Relaxed structures: MnPd

Hydrostatic pressure was applied to MnPd. The atoms and the lattice relaxed at each pressure.

MnPd (P4/mmm), spin-polarized, not the ground state, relaxed in rVV10 (our DFT code) (doubtful: it relaxed to a cell whose proportions differ from the given one's by over 8%):
{"group": "P4/mmm", "cell": {"a": 3.084, "c": 3.241}, "sites": [["Mn", "1a", 0, 0, 0], ["Pd", "1d", 0.5, 0.5, 0.5]]}

MnPd (P4/mmm), spin-polarized, not the ground state, relaxed in OFR2 (VASP):
{"group": "P4/mmm", "cell": {"a": 2.942, "c": 3.373}, "sites": [["Mn", "1a", 0, 0, 0], ["Pd", "1d", 0.5, 0.5, 0.5]]}

MnPd (P4/mmm), spin-polarized, not the ground state, relaxed in HSE06 (our DFT code):
{"group": "P4/mmm", "cell": {"a": 3.051, "c": 3.361}, "sites": [["Mn", "1a", 0, 0, 0], ["Pd", "1d", 0.5, 0.5, 0.5]]}

MnPd (P4/mmm), at 3 GPa, spin-polarized, not the ground state, relaxed in PBEsol (GPAW) (doubtful):
{"group": "P4/mmm", "cell": {"a": 2.879, "c": 3.416}, "sites": [["Mn", "1a", 0, 0, 0], ["Pd", "1d", 0.5, 0.5, 0.5]]}

MnPd (P4/mmm), at 3 GPa, spin-polarized, not the ground state, relaxed in rVV10 (our DFT code):
{"group": "P4/mmm", "cell": {"a": 2.972, "c": 3.405}, "sites": [["Mn", "1a", 0, 0, 0], ["Pd", "1d", 0.5, 0.5, 0.5]]}

MnPd (P4/mmm), at 3 GPa, spin-polarized, not the ground state, relaxed in OFR2 (VASP):
{"group": "P4/mmm", "cell": {"a": 2.922, "c": 3.357}, "sites": [["Mn", "1a", 0, 0, 0], ["Pd", "1d", 0.5, 0.5, 0.5]]}

MnPd (P4/mmm), at 3 GPa, spin-polarized, not the ground state, relaxed in HSE06 (our DFT code):
{"group": "P4/mmm", "cell": {"a": 3.01, "c": 3.366}, "sites": [["Mn", "1a", 0, 0, 0], ["Pd", "1d", 0.5, 0.5, 0.5]]}

MnPd (P4/mmm), at 6 GPa, spin-polarized, not the ground state, relaxed in PBEsol (GPAW) (doubtful):
{"group": "P4/mmm", "cell": {"a": 2.861, "c": 3.402}, "sites": [["Mn", "1a", 0, 0, 0], ["Pd", "1d", 0.5, 0.5, 0.5]]}

MnPd (P4/mmm), at 6 GPa, spin-polarized, not the ground state, relaxed in rVV10 (our DFT code):
{"group": "P4/mmm", "cell": {"a": 2.937, "c": 3.413}, "sites": [["Mn", "1a", 0, 0, 0], ["Pd", "1d", 0.5, 0.5, 0.5]]}

MnPd (P4/mmm), at 6 GPa, spin-polarized, not the ground state, relaxed in r2SCAN (VASP) (doubtful: it relaxed to a cell whose proportions differ from the given one's by over 8%):
{"group": "P4/mmm", "cell": {"a": 2.991, "c": 3.241}, "sites": [["Mn", "1a", 0, 0, 0], ["Pd", "1d", 0.5, 0.5, 0.5]]}

MnPd (P4/mmm), at 6 GPa, spin-polarized, not the ground state, relaxed in OFR2 (VASP):
{"group": "P4/mmm", "cell": {"a": 2.898, "c": 3.353}, "sites": [["Mn", "1a", 0, 0, 0], ["Pd", "1d", 0.5, 0.5, 0.5]]}

MnPd (P4/mmm), at 6 GPa, spin-polarized, not the ground state, relaxed in HSE06 (our DFT code):
{"group": "P4/mmm", "cell": {"a": 2.977, "c": 3.366}, "sites": [["Mn", "1a", 0, 0, 0], ["Pd", "1d", 0.5, 0.5, 0.5]]}

MnPd (P4/mmm), at 12 GPa, spin-polarized, not the ground state, relaxed in PBEsol (GPAW) (doubtful):
{"group": "P4/mmm", "cell": {"a": 2.831, "c": 3.373}, "sites": [["Mn", "1a", 0, 0, 0], ["Pd", "1d", 0.5, 0.5, 0.5]]}

MnPd (P4/mmm), at 12 GPa, spin-polarized, not the ground state, relaxed in rVV10 (our DFT code):
{"group": "P4/mmm", "cell": {"a": 2.891, "c": 3.399}, "sites": [["Mn", "1a", 0, 0, 0], ["Pd", "1d", 0.5, 0.5, 0.5]]}

MnPd (P4/mmm), at 12 GPa, spin-polarized, not the ground state, relaxed in r2SCAN (VASP) (doubtful: it relaxed to a cell whose proportions differ from the given one's by over 8%):
{"group": "P4/mmm", "cell": {"a": 2.96, "c": 3.205}, "sites": [["Mn", "1a", 0, 0, 0], ["Pd", "1d", 0.5, 0.5, 0.5]]}

MnPd (P4/mmm), at 12 GPa, spin-polarized, not the ground state, relaxed in OFR2 (VASP):
{"group": "P4/mmm", "cell": {"a": 2.848, "c": 3.358}, "sites": [["Mn", "1a", 0, 0, 0], ["Pd", "1d", 0.5, 0.5, 0.5]]}

MnPd (P4/mmm), at 12 GPa, spin-polarized, not the ground state, relaxed in HSE06 (our DFT code):
{"group": "P4/mmm", "cell": {"a": 2.93, "c": 3.339}, "sites": [["Mn", "1a", 0, 0, 0], ["Pd", "1d", 0.5, 0.5, 0.5]]}
